Relaxed structures: GaN

In GaN, every Ga atom was replaced by B, Al or In. Each began in the structure of GaN, and the atoms and the lattice relaxed within its symmetry.

AlN (P63mc), held on the lattice of GaN, relaxed in r2SCAN:
{"group": "P6_3mc", "cell": {"a": 3.183, "c": 5.184}, "sites": [["Al", "2b", "1/3", "2/3", 0.9979], ["N", "2b", "1/3", "2/3", 0.3771]]}
